Relaxed structures: Sb

The crystal structure of Sb was changed from Pm-3m to Im-3m or P63/mmc. The composition was held, and the atoms and the lattice relaxed within each structure's symmetry.

Sb (Pm-3m), unstable to distortion according to a learned potential, relaxed in PBE+SOC (SIESTA):
{"group": "Pm-3m", "cell": {"a": 3.119}, "sites": [["Sb", "1a", 0, 0, 0]]}

Sb (Im-3m), unstable to distortion according to a learned potential, relaxed in PBE+SOC (SIESTA):
{"group": "Im-3m", "cell": {"a": 3.822}, "sites": [["Sb", "2a", 0, 0, 0]]}

Sb (P63/mmc), unstable to distortion according to a learned potential, relaxed in PBEsol (Quantum ESPRESSO):
{"group": "P6_3/mmc", "cell": {"a": 3.403, "c": 5.221}, "sites": [["Sb", "2c", "1/3", "2/3", 0.25]]}

Sb (P63/mmc), unstable to distortion according to a learned potential, relaxed in PBE (GPAW):
{"group": "P6_3/mmc", "cell": {"a": 3.454, "c": 5.283}, "sites": [["Sb", "2c", "1/3", "2/3", 0.25]]}

Sb (P63/mmc), unstable to distortion according to a learned potential, relaxed in r2SCAN (VASP):
{"group": "P6_3/mmc", "cell": {"a": 3.496, "c": 5.122}, "sites": [["Sb", "2c", "1/3", "2/3", 0.25]]}

Sb (P63/mmc), unstable to distortion according to a learned potential, relaxed in PBE+SOC (SIESTA):
{"group": "P6_3/mmc", "cell": {"a": 3.48, "c": 5.409}, "sites": [["Sb", "2c", "1/3", "2/3", 0.25]]}
